Relaxed structures from a DFT study of Pt on B's site in BN (P63/mmc)

They can include metastable forms and reference structures, such as a clean host or a free molecule. Learned potentials proposed many of the starting structures, and made any amorphous part.

A periodic cell (B47N48Pt, charge +1), relaxed in r2SCAN+rVV10:
96
Lattice="3.7508 -6.4965 6.5286 -7.5016 0 6.5286 -5.001 -8.662 0" pbc="T T T"
B -1.262 -0.753 1.343
B -2.502 -2.901 1.528
N -3.755 -3.608 1.628
N -1.25 -3.612 1.6
B 0.002 -2.892 1.587
N -0.004 -1.444 1.553
B -3.732 -9.426 1.687
B -1.249 -5.051 1.71
B -3.739 -5.041 1.845
B -2.483 -7.215 1.871
N -2.499 -5.774 1.863
N -3.64 -8.046 2.046
N -5.035 -5.625 2.022
Pt -5.327 -7.408 2.804
N -8.747 -9.381 4.83
B -8.76 -7.942 4.85
N 1.25 -5.054 4.826
B -5.005 -1.442 4.848
B -3.746 -12.276 4.863
N -2.498 -11.553 4.884
N -4.997 -11.547 4.884
B -7.506 -10.106 4.854
B -4.984 -10.115 4.943
B -2.491 -10.115 4.94
N -6.238 -9.375 4.895
N -1.249 -9.385 4.909
B -1.239 -7.943 4.924
N -7.493 -7.211 4.908
N 0.002 -7.219 4.851
B 0.002 -5.775 4.853
N -1.249 -5.049 4.893
B -6.255 -3.596 4.934
B -3.748 -3.595 4.932
B -1.248 -3.608 4.88
N -5 -2.884 4.902
N -2.496 -2.879 4.874
N -3.742 -9.385 5.012
B -6.262 -7.944 5.029
N -2.487 -7.214 5.013
B -7.505 -5.756 4.956
B -2.492 -5.767 4.98
N -6.25 -5.043 5.019
N -3.742 -5.039 5.019
B -3.707 -7.95 5.067
N -4.978 -7.202 5.052
B -4.991 -5.729 5.073
N -2.566 -14.474 7.744
B -3.782 -13.708 7.873
N 1.24 -7.962 7.9
B -0.003 -7.22 7.941
N -0.019 -5.773 7.903
N -1.248 -7.931 8.05
B -1.259 -5.045 8.027
N -6.248 -12.265 8.071
N -3.752 -12.271 8.082
B -7.496 -11.544 8.109
B -5.003 -11.542 8.095
N -9.979 -10.116 8.109
N -7.49 -10.102 8.131
N -4.997 -10.099 8.127
N -2.503 -10.076 8.108
B -6.245 -9.377 8.143
B -3.755 -9.366 8.111
B -1.246 -9.37 8.11
N -6.248 -7.933 8.139
N -3.749 -7.927 8.114
B -4.998 -7.208 8.148
B -2.497 -7.208 8.09
N -5 -5.768 8.143
N -2.502 -5.768 8.093
B -3.749 -5.047 8.126
N -6.249 -3.607 8.149
N -3.743 -3.606 8.114
B -4.993 -2.895 8.116
B -2.527 -11.508 8.213
B -8.737 -9.383 8.159
N -8.745 -7.941 8.216
B -7.497 -7.211 8.19
N -7.501 -5.771 8.202
B -6.25 -5.047 8.168
N -8.75 -13.718 11.333
N -5.001 -7.221 11.334
B -4.999 -5.776 11.344
B -7.505 -14.438 11.35
N -6.248 -13.716 11.369
B -8.751 -12.279 11.379
B -6.255 -12.272 11.393
N -7.501 -11.553 11.391
N -5 -11.549 11.426
B -7.502 -10.11 11.398
B -5.005 -10.103 11.4
N -6.253 -9.386 11.372
N -3.753 -9.383 11.402
B -6.25 -7.943 11.355
B -3.753 -7.939 11.358
N -2.5 -7.219 11.356

A periodic cell (B47N48Pt, charge +3), relaxed in r2SCAN+rVV10:
96
Lattice="3.7508 -6.4965 6.5286 -7.5016 0 6.5286 -5.001 -8.662 0" pbc="T T T"
N -3.753 -3.6 1.503
B -2.496 -2.895 1.49
B -1.264 -0.776 1.526
N -6.361 -7.996 1.59
B -3.714 -5.024 1.629
B -1.24 -5.047 1.62
N -1.25 -3.609 1.557
B 0.006 -2.903 1.585
N 0 -1.45 1.615
B -3.729 -9.442 1.657
B -2.449 -7.203 1.694
N -2.494 -5.771 1.683
N -5.011 -5.641 1.743
N -3.623 -8.02 1.867
Pt -5.099 -7.236 2.81
B -3.748 -12.275 4.896
N -2.499 -11.553 4.907
N -5.001 -11.548 4.909
B -7.514 -10.112 4.903
B -2.486 -10.117 4.923
N -8.751 -9.382 4.878
N -1.247 -9.386 4.884
B -8.768 -7.944 4.905
B -1.233 -7.946 4.902
N 0.003 -7.218 4.856
B 0.003 -5.777 4.875
N -1.251 -5.051 4.899
N 1.249 -5.053 4.882
B -6.256 -3.592 4.909
B -3.75 -3.594 4.917
B -1.252 -3.608 4.898
N -5.001 -2.885 4.887
N -2.5 -2.885 4.888
B -5.006 -1.44 4.869
B -4.996 -10.118 4.961
N -6.251 -9.385 4.959
N -3.744 -9.389 4.981
B -6.294 -7.965 5.039
B -3.697 -7.967 5.038
N -7.503 -7.217 4.955
N -4.993 -7.216 4.97
N -2.49 -7.218 4.975
B -7.512 -5.764 4.955
B -2.489 -5.769 4.96
B -4.998 -5.717 5.04
N -6.253 -5.046 4.972
N -3.746 -5.045 4.979
B -1.254 -9.375 8.042
N 1.237 -7.953 7.974
N -1.254 -7.937 8.042
B -0.011 -7.222 8
N -0.028 -5.777 8.004
B -3.815 -13.697 8.056
N -6.257 -12.269 8.109
N -3.764 -12.263 8.136
B -7.507 -11.551 8.125
B -5.021 -11.538 8.119
B -2.544 -11.502 8.13
N -9.984 -10.122 8.092
N -7.497 -10.106 8.127
N -5.004 -10.098 8.118
N -2.511 -10.081 8.055
B -8.74 -9.392 8.117
B -6.253 -9.377 8.132
B -3.763 -9.365 8.094
N -8.733 -7.945 8.119
N -6.246 -7.937 8.126
N -3.754 -7.929 8.107
B -7.485 -7.214 8.141
B -2.505 -7.211 8.096
N -2.508 -5.775 8.117
B -3.751 -5.053 8.146
B -1.274 -5.048 8.076
N -6.249 -3.611 8.139
N -3.748 -3.614 8.129
B -4.994 -2.904 8.117
B -5 -7.21 8.152
N -7.5 -5.772 8.158
N -5.002 -5.771 8.159
B -6.248 -5.051 8.161
B -7.503 -14.439 11.42
N -8.752 -13.717 11.449
N -6.253 -13.715 11.425
B -8.748 -12.273 11.43
B -6.255 -12.272 11.418
N -7.5 -11.552 11.411
N -4.999 -11.55 11.427
B -7.496 -10.11 11.391
B -5.002 -10.102 11.396
N -6.249 -9.385 11.372
N -3.752 -9.381 11.396
B -6.25 -7.942 11.369
B -3.753 -7.938 11.384
N -5.002 -7.218 11.379
N -2.501 -7.218 11.398
B -5.004 -5.777 11.409

A periodic cell (B47N48Pt, charge -1, atomic moments summing to 1.6 μB), relaxed in r2SCAN+rVV10:
96
Lattice="3.7508 -6.4965 6.5286 -7.5016 0 6.5286 -5.001 -8.662 0" pbc="T T T"
B -1.256 -0.72 1.372
B -2.504 -2.886 1.538
N 0.007 -1.456 1.482
B -3.723 -9.401 1.606
N -3.748 -3.593 1.579
N -1.253 -3.614 1.588
B -0.002 -2.886 1.553
B -1.264 -5.058 1.677
B -2.5 -7.238 1.77
N -2.505 -5.776 1.789
B -3.769 -5.042 1.762
N -3.645 -8.034 1.88
N -5.03 -5.633 1.893
Pt -5.374 -7.433 2.886
N 0.007 -7.215 4.842
B 0.006 -5.771 4.849
N 1.255 -5.051 4.831
B -3.745 -12.272 4.874
N -4.996 -11.551 4.907
N -2.497 -11.549 4.878
B -7.498 -10.107 4.946
B -2.496 -10.108 4.919
N -8.748 -9.381 4.914
N -1.246 -9.382 4.881
B -6.26 -7.943 4.936
B -1.24 -7.939 4.886
B -2.493 -5.771 4.928
N -1.245 -5.05 4.881
B -6.25 -3.604 4.925
B -3.747 -3.604 4.917
B -1.246 -3.608 4.897
N -4.997 -2.884 4.897
N -2.497 -2.887 4.91
B -4.998 -1.439 4.888
B -4.998 -10.111 4.979
N -6.249 -9.399 5.021
N -3.744 -9.388 4.993
B -8.756 -7.935 4.963
B -3.724 -7.946 5
N -7.516 -7.209 5.04
N -2.486 -7.215 4.951
B -7.505 -5.77 5.007
B -4.994 -5.75 5.014
N -6.252 -5.043 5.014
N -3.741 -5.045 4.966
N -4.979 -7.206 5.079
N -2.562 -14.469 7.714
B -3.753 -13.717 7.918
N -3.756 -12.256 8.032
N -9.976 -10.135 8.048
N 1.244 -7.95 7.974
B 0.002 -7.212 8.012
N -0.017 -5.768 7.998
N -6.25 -12.268 8.101
B -7.494 -11.549 8.119
B -4.993 -11.545 8.085
B -2.501 -11.511 8.15
N -7.491 -10.107 8.128
N -4.999 -10.096 8.124
N -2.512 -10.063 8.055
B -8.743 -9.388 8.112
B -6.245 -9.381 8.138
B -3.754 -9.363 8.096
B -1.248 -9.37 8.084
N -8.73 -7.945 8.148
N -3.753 -7.922 8.131
N -1.25 -7.926 8.078
B -2.497 -7.21 8.117
N -2.503 -5.77 8.133
B -3.75 -5.054 8.146
B -1.253 -5.048 8.084
N -6.249 -3.612 8.126
N -3.741 -3.617 8.122
B -4.99 -2.9 8.091
N -6.244 -7.937 8.154
B -7.496 -7.219 8.16
B -5.001 -7.209 8.157
N -7.503 -5.775 8.185
N -5.004 -5.769 8.159
B -6.257 -5.049 8.161
N -4.997 -7.217 11.349
B -7.503 -14.432 11.408
N -8.747 -13.711 11.357
B -8.749 -12.273 11.4
B -6.252 -12.269 11.449
N -7.499 -11.547 11.412
B -7.499 -10.105 11.402
B -4.999 -10.103 11.418
N -6.248 -9.382 11.38
N -3.749 -9.381 11.404
B -6.245 -7.938 11.363
B -3.747 -7.937 11.38
N -2.497 -7.216 11.391
B -4.993 -5.771 11.378
N -6.253 -13.711 11.451
N -5.001 -11.545 11.472

A periodic cell (B47N48Pt, charge -3), relaxed in r2SCAN+rVV10:
96
Lattice="3.7508 -6.4965 6.5286 -7.5016 0 6.5286 -5.001 -8.662 0" pbc="T T T"
B -3.729 -9.364 1.519
N -3.668 -7.989 1.467
B -2.506 -7.248 1.52
N -2.492 -5.772 1.536
B -3.781 -5.05 1.515
N -3.75 -3.587 1.525
B -2.509 -2.883 1.547
N -2.521 -1.458 1.531
N 0 -1.451 1.535
B -1.27 -0.695 1.515
B -1.266 -5.057 1.581
N -1.252 -3.608 1.578
B -0.005 -2.871 1.581
Pt -5.001 -7.187 3.104
B -6.236 -7.931 4.823
B -3.767 -7.932 4.82
B -5.001 -5.796 4.814
B -3.747 -12.275 4.916
N -4.997 -11.559 4.923
N -2.499 -11.556 4.901
B -7.493 -10.106 4.915
B -5 -10.111 4.926
B -2.509 -10.109 4.907
N -8.754 -9.384 4.896
N -6.254 -9.405 4.936
N -3.747 -9.407 4.929
N -1.25 -9.383 4.887
B -8.752 -7.932 4.914
B -1.254 -7.933 4.909
N -7.524 -7.211 4.94
N -2.479 -7.211 4.947
N 0.007 -7.216 4.902
B -7.508 -5.772 4.932
B -2.494 -5.773 4.945
B 0.007 -5.773 4.918
N -1.238 -5.051 4.935
N 1.256 -5.055 4.902
N -6.271 -5.038 4.948
B -6.255 -3.617 4.916
B -3.746 -3.619 4.926
B -1.247 -3.61 4.927
N -5.001 -2.886 4.901
N -2.496 -2.89 4.927
B -4.999 -1.445 4.896
N -3.732 -5.041 4.96
N -5.001 -7.224 5.218
N -2.584 -14.477 8.015
N -1.257 -12.18 8.023
B -3.748 -13.741 8.058
N -3.764 -12.265 8.083
B -4.989 -11.557 8.132
B -2.479 -11.54 8.058
N -9.978 -10.136 8.094
N -2.52 -10.072 8.082
B -8.745 -9.388 8.117
B -3.756 -9.372 8.135
B -1.256 -9.38 8.088
N -8.714 -7.947 8.096
N -1.264 -7.934 8.13
B -7.491 -7.221 8.138
B -0.008 -7.217 8.091
N -7.499 -5.776 8.148
N -0.041 -5.776 8.085
B -1.264 -5.056 8.139
N -6.25 -3.611 8.146
B -4.995 -2.895 8.139
N -6.257 -12.272 8.154
B -7.498 -11.554 8.163
N -7.492 -10.112 8.161
N -5.004 -10.102 8.156
B -6.246 -9.385 8.162
N -6.241 -7.941 8.178
N -3.759 -7.929 8.178
B -5.002 -7.212 8.175
B -2.507 -7.216 8.158
N -5.009 -5.772 8.185
N -2.517 -5.775 8.173
B -3.759 -5.057 8.175
B -6.259 -5.048 8.158
N -3.746 -3.62 8.168
N -8.752 -13.716 11.418
N -6.259 -13.71 11.431
B -6.258 -12.27 11.438
N -7.506 -11.547 11.418
N -5.012 -11.542 11.44
B -7.508 -10.104 11.418
B -5.005 -10.103 11.428
N -6.254 -9.38 11.41
N -3.756 -9.38 11.428
B -6.249 -7.936 11.425
B -3.749 -7.939 11.433
N -4.998 -7.218 11.422
N -2.501 -7.218 11.424
B -7.505 -14.434 11.46
B -8.754 -12.277 11.455
B -4.995 -5.773 11.458

A periodic cell (B47N48Pt, charge -2, atomic moments summing to 0.8 μB), relaxed in r2SCAN+rVV10:
96
Lattice="3.7508 -6.4965 6.5286 -7.5016 0 6.5286 -5.001 -8.662 0" pbc="T T T"
N -3.681 -8 1.362
N -2.497 -5.774 1.394
B -3.776 -5.04 1.379
B -3.734 -9.375 1.546
B -1.267 -5.059 1.514
B -2.504 -2.881 1.513
N -1.252 -3.611 1.561
B -0.006 -2.876 1.624
N -2.517 -1.45 1.559
N -0.001 -1.448 1.679
B -1.267 -0.716 1.748
N -6.384 -8.011 2.015
Pt -4.757 -7.033 3.01
B -3.761 -7.948 4.845
B -5.015 -5.782 4.817
B -3.748 -12.277 4.913
N -5 -11.559 4.938
N -2.501 -11.557 4.88
B -7.502 -10.108 4.932
B -4.996 -10.115 4.949
B -2.505 -10.114 4.889
N -8.754 -9.385 4.898
N -3.749 -9.41 4.931
N -1.252 -9.385 4.865
B -8.755 -7.939 4.909
B -1.255 -7.937 4.909
N 0.003 -7.218 4.905
B -7.508 -5.765 4.941
B 0.003 -5.776 4.928
N 1.253 -5.057 4.909
B -6.259 -3.611 4.917
B -3.75 -3.616 4.933
B -1.249 -3.612 4.944
N -5.003 -2.886 4.897
N -2.498 -2.887 4.936
B -5.004 -1.447 4.885
N -6.253 -9.396 4.984
B -6.27 -7.952 5.005
N -7.513 -7.214 4.973
N -2.485 -7.215 4.966
B -2.499 -5.773 4.968
N -1.244 -5.053 4.957
N -6.275 -5.036 4.957
N -3.739 -5.041 4.978
N -5.014 -7.231 5.14
N -1.265 -12.183 7.88
B -10.005 -7.25 7.933
N 0.001 -10.079 7.968
B -1.257 -9.378 8.041
N -8.723 -7.95 8.035
B -2.486 -11.538 8.06
N -9.984 -10.134 8.101
N -7.496 -10.113 8.149
N -2.519 -10.078 8.071
B -8.749 -9.391 8.095
B -3.756 -9.373 8.132
N -1.263 -7.934 8.09
B -7.497 -7.221 8.102
B -2.508 -7.216 8.123
B -0.009 -7.217 8.1
N -7.504 -5.776 8.109
N -2.513 -5.775 8.135
N -0.029 -5.776 8.116
B -6.26 -5.053 8.138
B -3.758 -5.056 8.149
B -1.261 -5.054 8.133
N -6.254 -3.615 8.147
B -4.999 -2.897 8.142
N -6.256 -12.272 8.168
N -3.757 -12.266 8.207
B -7.501 -11.555 8.16
B -4.992 -11.556 8.179
N -5.004 -10.104 8.163
B -6.249 -9.388 8.157
N -6.247 -7.943 8.156
N -3.761 -7.93 8.154
B -5.005 -7.214 8.158
N -5.008 -5.774 8.161
N -3.749 -3.618 8.153
B -3.762 -13.727 8.284
B -7.505 -14.436 11.419
N -8.752 -13.718 11.38
N -6.253 -13.714 11.397
B -8.754 -12.278 11.416
B -6.258 -12.271 11.407
N -7.505 -11.549 11.38
N -5.011 -11.545 11.426
B -7.508 -10.106 11.389
B -5.006 -10.104 11.416
N -6.255 -9.382 11.394
N -3.758 -9.378 11.431
B -6.252 -7.939 11.418
B -3.752 -7.938 11.42
N -5.002 -7.218 11.417
N -2.502 -7.219 11.399
B -4.996 -5.774 11.426

A periodic cell (B47N48Pt, atomic moments summing to 0.8 μB), relaxed in r2SCAN+rVV10:
96
Lattice="3.7508 -6.4965 6.5286 -7.5016 0 6.5286 -5.001 -8.662 0" pbc="T T T"
B -1.251 -0.741 1.371
B -2.502 -2.89 1.517
N 0.002 -1.462 1.534
N -3.749 -3.589 1.584
N -1.257 -3.621 1.587
B -0.004 -2.9 1.569
B -3.733 -9.425 1.698
B -1.269 -5.064 1.701
N -2.519 -5.779 1.846
B -3.769 -5.028 1.805
B -2.518 -7.233 1.874
N -5.04 -5.6 1.961
N -3.661 -8.066 2.079
Pt -5.377 -7.425 2.878
N 0.002 -7.217 4.846
N 1.25 -5.051 4.829
B -3.748 -12.273 4.876
N -2.499 -11.55 4.886
N -4.999 -11.549 4.916
B -7.505 -10.109 4.929
B -2.495 -10.111 4.948
N -8.748 -9.38 4.869
N -1.249 -9.384 4.901
B -8.756 -7.941 4.871
B -1.241 -7.941 4.916
N -7.49 -7.214 4.917
B 0.001 -5.773 4.854
N -1.249 -5.05 4.895
B -6.253 -3.599 4.927
B -3.751 -3.601 4.931
B -1.249 -3.608 4.903
N -5.001 -2.882 4.901
N -2.5 -2.885 4.906
B -5.004 -1.439 4.862
B -4.993 -10.115 5.007
N -6.25 -9.395 5.03
N -3.744 -9.389 5.043
B -6.253 -7.955 5.031
N -2.488 -7.215 5.005
B -7.5 -5.76 4.952
B -2.495 -5.769 4.969
N -6.25 -5.042 5.019
N -3.744 -5.042 5.007
B -3.715 -7.951 5.07
N -4.978 -7.206 5.092
B -4.992 -5.74 5.056
N -2.545 -14.471 7.765
B -3.757 -13.702 7.883
N 1.247 -7.951 7.916
N -0.008 -5.763 7.919
N -1.246 -7.921 8.045
B 0.004 -7.211 7.951
B -1.251 -5.045 8.036
N -6.248 -12.265 8.077
N -3.75 -12.257 8.054
B -7.497 -11.547 8.112
B -4.997 -11.541 8.085
N -9.984 -10.131 8.088
N -7.497 -10.105 8.136
N -5.001 -10.095 8.123
N -2.513 -10.055 8.054
B -6.25 -9.38 8.144
B -3.757 -9.357 8.092
B -1.247 -9.364 8.075
N -3.755 -7.918 8.12
B -2.497 -7.206 8.092
N -2.499 -5.766 8.104
B -3.749 -5.052 8.133
N -6.251 -3.617 8.136
N -3.743 -3.614 8.115
B -4.994 -2.903 8.103
B -2.507 -11.493 8.174
B -8.748 -9.389 8.151
N -8.758 -7.945 8.207
N -6.255 -7.936 8.152
B -7.512 -7.221 8.19
B -5.006 -7.208 8.155
N -7.511 -5.779 8.201
N -5.005 -5.769 8.155
B -6.259 -5.054 8.167
N -8.75 -13.713 11.335
N -5.001 -7.217 11.334
B -7.504 -14.434 11.358
N -6.247 -13.713 11.377
B -8.751 -12.274 11.383
B -6.252 -12.27 11.393
N -7.5 -11.55 11.386
N -4.997 -11.548 11.421
B -7.501 -10.107 11.394
B -5.002 -10.102 11.394
N -6.251 -9.383 11.367
N -3.752 -9.381 11.394
B -6.25 -7.939 11.354
B -3.752 -7.937 11.359
N -2.5 -7.215 11.361
B -4.998 -5.772 11.353

A periodic cell (B47N48Pt, charge +2, atomic moments summing to 0.8 μB), relaxed in r2SCAN+rVV10:
96
Lattice="3.7508 -6.4965 6.5286 -7.5016 0 6.5286 -5.001 -8.662 0" pbc="T T T"
B -1.271 -0.775 1.388
B -2.503 -2.903 1.519
N -3.757 -3.605 1.607
N -1.252 -3.612 1.587
B 0.002 -2.901 1.579
N -0.005 -1.447 1.558
B -3.731 -9.438 1.672
B -1.246 -5.05 1.69
B -2.467 -7.206 1.824
N -2.499 -5.771 1.824
B -3.73 -5.031 1.808
N -3.631 -8.039 1.987
N -5.03 -5.618 1.986
Pt -5.251 -7.365 2.797
N -8.749 -9.381 4.835
B -3.746 -12.275 4.88
N -2.498 -11.553 4.903
N -4.999 -11.547 4.893
B -7.511 -10.11 4.861
B -4.987 -10.118 4.948
B -2.488 -10.115 4.941
N -6.243 -9.378 4.907
N -1.248 -9.386 4.909
B -8.765 -7.944 4.858
B -1.237 -7.945 4.924
N -7.495 -7.213 4.915
N 0.001 -7.218 4.86
B 0.001 -5.775 4.865
N 1.249 -5.053 4.856
N -1.25 -5.048 4.9
B -6.256 -3.595 4.934
B -3.751 -3.596 4.931
B -1.25 -3.607 4.886
N -5.002 -2.884 4.901
N -2.499 -2.882 4.876
B -5.007 -1.442 4.852
N -3.744 -9.387 5.002
B -6.279 -7.954 5.042
N -4.986 -7.208 5.001
N -2.489 -7.214 5.004
B -7.509 -5.756 4.957
B -2.491 -5.766 4.979
N -6.253 -5.044 5.012
N -3.744 -5.042 5.013
B -3.702 -7.958 5.057
B -4.995 -5.722 5.064
N -2.595 -14.485 7.882
B -3.81 -13.697 7.924
N 1.232 -7.963 7.912
B -0.012 -7.22 7.95
N -0.03 -5.773 7.921
N -1.253 -7.934 8.047
B -1.271 -5.044 8.037
N -6.254 -12.265 8.075
N -3.761 -12.265 8.098
B -7.502 -11.544 8.111
B -5.016 -11.535 8.097
N -9.983 -10.12 8.104
N -7.498 -10.1 8.127
N -5.003 -10.096 8.12
N -2.509 -10.076 8.109
B -8.742 -9.385 8.149
B -6.252 -9.376 8.137
B -3.762 -9.364 8.11
B -1.253 -9.371 8.103
N -6.249 -7.934 8.133
N -3.753 -7.926 8.11
B -2.503 -7.208 8.093
N -2.507 -5.77 8.101
B -3.751 -5.048 8.135
N -6.251 -3.609 8.143
N -3.745 -3.608 8.12
B -4.994 -2.901 8.116
B -2.54 -11.502 8.21
N -8.741 -7.94 8.192
B -7.492 -7.211 8.18
B -5.001 -7.207 8.151
N -7.502 -5.771 8.194
N -5.003 -5.768 8.153
B -6.25 -5.049 8.169
B -7.505 -14.439 11.379
N -8.752 -13.718 11.394
N -6.25 -13.717 11.385
B -8.75 -12.276 11.409
B -6.255 -12.273 11.403
N -7.5 -11.553 11.406
N -5.001 -11.549 11.429
B -7.499 -10.11 11.403
B -5.004 -10.102 11.404
N -6.252 -9.386 11.378
N -3.753 -9.382 11.408
B -6.252 -7.943 11.366
B -3.754 -7.939 11.371
N -5.003 -7.22 11.36
N -2.501 -7.219 11.372
B -5.002 -5.777 11.374

A periodic cell (B47N48Pt, charge -1, atomic moments summing to 1.6 μB), relaxed in r2SCAN+rVV10:
96
Lattice="3.7508 -6.4965 6.5286 -7.5016 0 6.5286 -5.001 -8.662 0" pbc="T T T"
N -3.699 -7.962 1.181
N -2.515 -5.743 1.477
B -1.279 -5.028 1.538
N -1.276 -3.583 1.539
B -2.531 -2.861 1.48
B -0.024 -2.86 1.541
N -0.028 -1.431 1.487
B -3.777 -5.006 1.571
B -1.298 -0.707 1.584
N -5.005 -5.625 1.831
N -6.378 -7.999 1.851
Pt -4.649 -7.409 2.882
B -4.996 -1.439 4.841
B -3.742 -12.27 4.921
N -4.994 -11.548 4.949
N -2.493 -11.549 4.912
B -7.497 -10.103 4.918
B -2.493 -10.108 4.944
N -8.745 -9.381 4.863
N -1.245 -9.378 4.894
B -8.753 -7.936 4.879
B -3.737 -7.942 4.913
B -1.239 -7.933 4.929
N -7.506 -7.211 4.95
N 0.011 -7.213 4.889
B -7.5 -5.767 4.928
B 0.01 -5.77 4.907
N -1.242 -5.048 4.934
N 1.259 -5.05 4.89
B -6.247 -3.599 4.893
B -3.743 -3.604 4.921
B -1.242 -3.606 4.931
N -4.993 -2.883 4.872
N -2.492 -2.885 4.912
B -4.992 -10.107 4.992
N -6.249 -9.387 4.999
N -3.742 -9.394 5.013
B -6.269 -7.944 4.984
N -2.481 -7.21 5.004
B -2.488 -5.771 4.981
B -4.999 -5.749 4.985
N -6.251 -5.04 4.962
N -3.74 -5.043 4.998
N -5.013 -7.204 5.051
B -11.264 -9.366 7.92
B -10.015 -7.204 7.921
N -10.011 -10.099 8.017
N -0.026 -10.059 8.005
N -8.753 -7.92 8.027
N 1.205 -7.929 8.008
N -2.537 -10.062 8.138
B -8.768 -9.364 8.062
B -1.282 -9.353 8.084
N -1.286 -7.91 8.098
B -7.518 -7.196 8.114
B -2.529 -7.191 8.141
B -0.034 -7.193 8.077
N -7.524 -5.752 8.12
N -0.049 -5.752 8.123
B -6.28 -5.028 8.145
N -6.273 -3.59 8.116
B -5.022 -2.868 8.105
N -6.275 -12.248 8.19
B -7.522 -11.53 8.169
B -5.014 -11.533 8.232
N -7.521 -10.087 8.151
N -5.025 -10.084 8.201
B -6.271 -9.364 8.174
B -3.779 -9.353 8.164
N -6.27 -7.919 8.169
N -3.781 -7.908 8.166
B -5.026 -7.192 8.181
N -5.029 -5.75 8.173
N -2.537 -5.75 8.156
B -3.779 -5.028 8.171
B -1.284 -5.03 8.155
N -3.774 -3.589 8.161
B -3.779 -13.707 8.273
N -3.775 -12.249 8.313
B -2.513 -11.515 8.275
N -8.746 -13.711 11.349
N -2.493 -7.215 11.348
B -7.498 -14.431 11.376
N -6.245 -13.707 11.366
B -8.746 -12.273 11.399
B -6.248 -12.265 11.387
N -7.497 -11.544 11.381
N -4.996 -11.542 11.406
B -7.498 -10.102 11.395
B -4.997 -10.099 11.39
N -6.247 -9.378 11.38
N -3.746 -9.379 11.386
B -6.241 -7.934 11.393
B -3.743 -7.934 11.37
N -4.992 -7.213 11.375
B -4.99 -5.769 11.394

A periodic cell (B47N48Pt, charge -3), relaxed in r2SCAN+rVV10:
96
Lattice="3.7508 -6.4965 6.5286 -7.5016 0 6.5286 -5.001 -8.662 0" pbc="T T T"
N -3.745 -3.588 1.479
B -3.708 -9.336 1.632
N -3.591 -7.96 1.616
N -1.236 -3.58 1.633
B -2.512 -2.879 1.566
B 0.006 -2.838 1.613
N -2.52 -1.444 1.615
N 0.013 -1.406 1.583
B -1.271 -0.677 1.639
N -6.372 -7.962 1.697
B -3.775 -5.059 1.732
B -1.236 -5.027 1.732
B -2.431 -7.214 1.77
N -2.445 -5.752 1.866
N -4.991 -5.49 2.536
B -4.984 -5.77 4.137
N -4.985 -7.234 4.56
B -6.215 -7.934 4.701
B -3.752 -7.934 4.683
N -6.241 -5.046 4.66
N -3.717 -5.05 4.654
B -4.982 -10.103 4.838
N -6.233 -9.386 4.841
N -3.739 -9.38 4.806
N -7.481 -7.218 4.786
N -2.483 -7.219 4.763
B -7.467 -5.764 4.767
B -2.493 -5.769 4.761
B -6.23 -3.631 4.779
B -3.726 -3.633 4.774
N -4.978 -2.89 4.784
B -3.72 -12.254 4.938
N -4.983 -11.549 4.892
N -2.493 -11.528 4.917
B -7.477 -10.108 4.877
B -2.491 -10.104 4.864
N -8.73 -9.384 4.895
N -1.231 -9.376 4.876
B -8.724 -7.933 4.886
B -1.24 -7.938 4.851
N 0.021 -7.214 4.913
B 0.021 -5.769 4.938
N -1.228 -5.053 4.906
B -1.23 -3.611 4.896
N -2.479 -2.889 4.888
B -4.975 -1.454 4.883
N 1.273 -5.047 4.987
B -1.229 -12.198 5.341
Pt -1.247 -13.05 7.319
N -2.501 -10.081 8.005
B -1.247 -9.375 8.006
N -1.258 -7.922 8.048
B -3.73 -9.373 8.064
N -3.741 -7.918 8.056
B -4.977 -7.191 8.108
B -2.496 -7.2 8.069
N -2.514 -5.756 8.13
N -4.991 -5.747 8.139
B -3.748 -5.029 8.133
N -6.255 -12.254 8.223
B -7.488 -11.53 8.196
N -9.959 -10.103 8.218
N -7.471 -10.089 8.2
N -4.988 -10.087 8.166
B -8.717 -9.365 8.238
B -6.222 -9.365 8.173
N -6.212 -7.918 8.161
B -7.451 -7.192 8.232
B -0.01 -7.207 8.154
N -7.47 -5.746 8.219
B -6.238 -5.018 8.162
B -1.271 -5.036 8.215
N -6.238 -3.577 8.159
N -3.736 -3.592 8.168
B -4.981 -2.865 8.187
B -3.791 -13.721 8.328
B -2.459 -11.558 8.262
B -4.989 -11.539 8.275
N -8.665 -7.927 8.302
N -0.058 -5.769 8.276
N -3.785 -12.256 8.418
N -4.976 -11.541 11.42
B -7.477 -10.103 11.425
B -4.976 -10.103 11.421
N -6.223 -9.371 11.409
N -3.725 -9.379 11.425
N -6.226 -13.708 11.5
B -6.234 -12.25 11.47
N -7.464 -11.525 11.461
B -6.23 -7.935 11.457
B -3.725 -7.942 11.493
N -4.977 -7.213 11.513
N -2.473 -7.217 11.49
B -7.463 -14.438 11.601
B -4.987 -5.773 11.608
N -8.727 -13.718 11.743
